Crystal record: Ru7IrNi2 (P3m1)

Ru7IrNi2 was derived from Ru7PtNi2 (P3m1; itself made from Ru by substitution) by replacing Pt by Ir.

Method
Structure relaxed by r2SCAN in our DFT code. Also run on that structure: the hybrid HSE06 (our DFT code). Relaxed separately: the machine-learned potential PET-OMat-S.

Computing times, on virtual CPUs of a shared AMD EPYC server
Method | k-points | One run
r2SCAN (our DFT code) | 15×15×2 | 2.2 min on 1 CPU
r2SCAN (VASP) | 15×15×2 | not given
TM (VASP) | 15×15×2 | not given
r2SCAN (our DFT code, second run) | 15×15×2 | 60 s on 1 CPU
HSE06 (our DFT code) | 14×14×2 | 89 s on 12 CPUs
PET-OMat-S | n/a | under 1 s on 1 CPU
One run is the wall time to compute the 10-atom cell from scratch, at fixed geometry with those k-points, plus any analysis of its bands, orbitals and charges, which differs between methods.

The properties listed below are for a state with no moment on Ni. HSE06 tends to make a metal's bands too wide and its moments too large, so a GGA is often nearer to measurement. The density of states is a broadened average over interpolated bands, and can be 20% or more from the value at the Fermi level itself.

Structure
The crystal is trigonal (P3m1). Its primitive cell in POSCAR format:
Ru7IrNi2
1.0
2.6875 0 0
-1.3437 2.3274 0
0 0 20.9055
Ni Ru Ir
2 7 1
Direct
0.6667 0.3333 0.0551
0.6667 0.3333 0.2455
0 0 0.1502
0 0 0.3434
0.6667 0.3333 0.4439
0 0 0.5463
0.6667 0.3333 0.6479
0.6667 0.3333 0.8578
0 0 0.9571
0 0 0.7528

Properties
Formation energy (eV/atom): r2SCAN gives 0.068, PET-OMat-S gives 0.056
Volume per atom (Å³): r2SCAN gives 13.08, PET-OMat-S gives 13.37
Bulk modulus (GPa): PET-OMat-S gives 275
Density of states at E_F (states/eV per atom): r2SCAN gives 0.90, HSE06 gives 0.67

It has no band gap in r2SCAN, and the states at the Fermi level are mainly Ru d and Ni d. It has none in HSE06 either.

Stability
At 0 K, PET-OMat-S finds no imaginary vibration at the zone centre. In r2SCAN it is unstable against its elements.